Relaxed structures: Hf3Si2

Biaxial strain was applied to Hf3Si2 in the (001) plane. Positive strain is tensile. The atoms and the rest of the lattice relaxed, so that the only stress is the imposed one.

Hf3Si2 (P4/mbm), relaxed in vdW-DF-cx (VASP):
{"group": "P4/mbm", "cell": {"a": 6.991, "c": 3.622}, "sites": [["Hf", "2a", 0, 0, 0], ["Hf", "4h", 0.174, 0.674, 0.5], ["Si", "4g", 0.1239, 0.3761, 0]]}

Hf3Si2 (P4/mbm), relaxed in MS-PBEl (VASP):
{"group": "P4/mbm", "cell": {"a": 6.994, "c": 3.646}, "sites": [["Hf", "2a", 0, 0, 0], ["Hf", "4h", 0.1739, 0.6739, 0.5], ["Si", "4g", 0.1236, 0.3764, 0]]}

Hf3Si2 (P4/mbm), -1% biaxial strain in the (001) plane, relaxed in r2SCAN (our DFT code):
{"group": "P4/mbm", "cell": {"a": 6.929, "c": 3.691}, "sites": [["Hf", "2a", 0, 0, 0], ["Hf", "4h", 0.1734, 0.6734, 0.5], ["Si", "4g", 0.1236, 0.3764, 0]]}

Hf3Si2 (P4/mbm), -1% biaxial strain in the (001) plane, relaxed in PBEsol (our DFT code):
{"group": "P4/mbm", "cell": {"a": 6.909, "c": 3.647}, "sites": [["Hf", "2a", 0, 0, 0], ["Hf", "4h", 0.1739, 0.6739, 0.5], ["Si", "4g", 0.1238, 0.3762, 0]]}

Hf3Si2 (P4/mbm), -1% biaxial strain in the (001) plane, relaxed in vdW-DF-cx (VASP):
{"group": "P4/mbm", "cell": {"a": 6.921, "c": 3.662}, "sites": [["Hf", "2a", 0, 0, 0], ["Hf", "4h", 0.174, 0.674, 0.5], ["Si", "4g", 0.1238, 0.3762, 0]]}

Hf3Si2 (P4/mbm), -1% biaxial strain in the (001) plane, relaxed in MS-PBEl (VASP):
{"group": "P4/mbm", "cell": {"a": 6.924, "c": 3.681}, "sites": [["Hf", "2a", 0, 0, 0], ["Hf", "4h", 0.1741, 0.6741, 0.5], ["Si", "4g", 0.1235, 0.3765, 0]]}

Hf3Si2 (P4/mbm), -1% biaxial strain in the (001) plane, relaxed in HSE06 (our DFT code):
{"group": "P4/mbm", "cell": {"a": 6.936, "c": 3.707}, "sites": [["Hf", "2a", 0, 0, 0], ["Hf", "4h", 0.1729, 0.6729, 0.5], ["Si", "4g", 0.1241, 0.3759, 0]]}

Hf3Si2 (P4/mbm), -0.5% biaxial strain in the (001) plane, relaxed in r2SCAN (our DFT code):
{"group": "P4/mbm", "cell": {"a": 6.964, "c": 3.677}, "sites": [["Hf", "2a", 0, 0, 0], ["Hf", "4h", 0.1733, 0.6733, 0.5], ["Si", "4g", 0.1236, 0.3764, 0]]}

Hf3Si2 (P4/mbm), -0.5% biaxial strain in the (001) plane, relaxed in PBEsol (our DFT code):
{"group": "P4/mbm", "cell": {"a": 6.944, "c": 3.628}, "sites": [["Hf", "2a", 0, 0, 0], ["Hf", "4h", 0.1738, 0.6738, 0.5], ["Si", "4g", 0.1238, 0.3762, 0]]}

Hf3Si2 (P4/mbm), -0.5% biaxial strain in the (001) plane, relaxed in vdW-DF-cx (VASP):
{"group": "P4/mbm", "cell": {"a": 6.956, "c": 3.643}, "sites": [["Hf", "2a", 0, 0, 0], ["Hf", "4h", 0.174, 0.674, 0.5], ["Si", "4g", 0.1238, 0.3762, 0]]}

Hf3Si2 (P4/mbm), -0.5% biaxial strain in the (001) plane, relaxed in MS-PBEl (VASP):
{"group": "P4/mbm", "cell": {"a": 6.959, "c": 3.665}, "sites": [["Hf", "2a", 0, 0, 0], ["Hf", "4h", 0.1739, 0.674, 0.5], ["Si", "4g", 0.1236, 0.3764, 0]]}

Hf3Si2 (P4/mbm), -0.5% biaxial strain in the (001) plane, relaxed in HSE06 (our DFT code):
{"group": "P4/mbm", "cell": {"a": 6.971, "c": 3.694}, "sites": [["Hf", "2a", 0, 0, 0], ["Hf", "4h", 0.1729, 0.6729, 0.5], ["Si", "4g", 0.1241, 0.3759, 0]]}

Hf3Si2 (P4/mbm), +0.5% biaxial strain in the (001) plane, relaxed in r2SCAN (our DFT code):
{"group": "P4/mbm", "cell": {"a": 7.034, "c": 3.643}, "sites": [["Hf", "2a", 0, 0, 0], ["Hf", "4h", 0.1733, 0.6733, 0.5], ["Si", "4g", 0.1237, 0.3763, 0]]}

Hf3Si2 (P4/mbm), +0.5% biaxial strain in the (001) plane, relaxed in PBEsol (our DFT code):
{"group": "P4/mbm", "cell": {"a": 7.014, "c": 3.585}, "sites": [["Hf", "2a", 0, 0, 0], ["Hf", "4h", 0.1738, 0.6738, 0.5], ["Si", "4g", 0.1238, 0.3762, 0]]}

Hf3Si2 (P4/mbm), +0.5% biaxial strain in the (001) plane, relaxed in vdW-DF-cx (VASP):
{"group": "P4/mbm", "cell": {"a": 7.026, "c": 3.6}, "sites": [["Hf", "2a", 0, 0, 0], ["Hf", "4h", 0.174, 0.674, 0.5], ["Si", "4g", 0.1239, 0.3761, 0]]}

Hf3Si2 (P4/mbm), +0.5% biaxial strain in the (001) plane, relaxed in MS-PBEl (VASP):
{"group": "P4/mbm", "cell": {"a": 7.029, "c": 3.624}, "sites": [["Hf", "2a", 0, 0, 0], ["Hf", "4h", 0.1739, 0.6739, 0.5], ["Si", "4g", 0.1237, 0.3763, 0]]}

Hf3Si2 (P4/mbm), +0.5% biaxial strain in the (001) plane, relaxed in HSE06 (our DFT code):
{"group": "P4/mbm", "cell": {"a": 7.041, "c": 3.665}, "sites": [["Hf", "2a", 0, 0, 0], ["Hf", "4h", 0.1727, 0.6727, 0.5], ["Si", "4g", 0.1242, 0.3758, 0]]}

Hf3Si2 (P4/mbm), +1% biaxial strain in the (001) plane, relaxed in r2SCAN (our DFT code):
{"group": "P4/mbm", "cell": {"a": 7.069, "c": 3.621}, "sites": [["Hf", "2a", 0, 0, 0], ["Hf", "4h", 0.1733, 0.6733, 0.5], ["Si", "4g", 0.1237, 0.3763, 0]]}

Hf3Si2 (P4/mbm), +1% biaxial strain in the (001) plane, relaxed in PBEsol (our DFT code):
{"group": "P4/mbm", "cell": {"a": 7.049, "c": 3.567}, "sites": [["Hf", "2a", 0, 0, 0], ["Hf", "4h", 0.1737, 0.6737, 0.5], ["Si", "4g", 0.1238, 0.3762, 0]]}

Hf3Si2 (P4/mbm), +1% biaxial strain in the (001) plane, relaxed in vdW-DF-cx (VASP):
{"group": "P4/mbm", "cell": {"a": 7.061, "c": 3.579}, "sites": [["Hf", "2a", 0, 0, 0], ["Hf", "4h", 0.1739, 0.6739, 0.5], ["Si", "4g", 0.1239, 0.3761, 0]]}

Hf3Si2 (P4/mbm), +1% biaxial strain in the (001) plane, relaxed in MS-PBEl (VASP):
{"group": "P4/mbm", "cell": {"a": 7.064, "c": 3.601}, "sites": [["Hf", "2a", 0, 0, 0], ["Hf", "4h", 0.1738, 0.6738, 0.5], ["Si", "4g", 0.1237, 0.3763, 0]]}

Hf3Si2 (P4/mbm), +1% biaxial strain in the (001) plane, relaxed in HSE06 (our DFT code):
{"group": "P4/mbm", "cell": {"a": 7.076, "c": 3.646}, "sites": [["Hf", "2a", 0, 0, 0], ["Hf", "4h", 0.1727, 0.6727, 0.5], ["Si", "4g", 0.1243, 0.3757, 0]]}

Hf3Si2 (P4/mbm), +1% biaxial strain in the (001) plane, other dimensions held, relaxed in r2SCAN (our DFT code):
{"group": "P4/mbm", "cell": {"a": 7.069, "c": 3.661}, "sites": [["Hf", "2a", 0, 0, 0], ["Hf", "4h", 0.1731, 0.6731, 0.5], ["Si", "4g", 0.1238, 0.3762, 0]]}

Hf3Si2 (P4/mbm), +1% biaxial strain in the (001) plane, other dimensions held, relaxed in PBEsol (our DFT code):
{"group": "P4/mbm", "cell": {"a": 7.049, "c": 3.606}, "sites": [["Hf", "2a", 0, 0, 0], ["Hf", "4h", 0.1736, 0.6736, 0.5], ["Si", "4g", 0.124, 0.376, 0]]}

Hf3Si2 (P4/mbm), +1% biaxial strain in the (001) plane, other dimensions held, relaxed in vdW-DF-cx (VASP):
{"group": "P4/mbm", "cell": {"a": 7.061, "c": 3.622}, "sites": [["Hf", "2a", 0, 0, 0], ["Hf", "4h", 0.1738, 0.6738, 0.5], ["Si", "4g", 0.1241, 0.3759, 0]]}

Hf3Si2 (P4/mbm), +1% biaxial strain in the (001) plane, other dimensions held, relaxed in MS-PBEl (VASP):
{"group": "P4/mbm", "cell": {"a": 7.064, "c": 3.646}, "sites": [["Hf", "2a", 0, 0, 0], ["Hf", "4h", 0.1736, 0.6736, 0.5], ["Si", "4g", 0.1239, 0.3761, 0]]}

Hf3Si2 (P4/mbm), +1% biaxial strain in the (001) plane, other dimensions held, relaxed in HSE06 (our DFT code):
{"group": "P4/mbm", "cell": {"a": 7.076, "c": 3.68}, "sites": [["Hf", "2a", 0, 0, 0], ["Hf", "4h", 0.1725, 0.6725, 0.5], ["Si", "4g", 0.1243, 0.3757, 0]]}
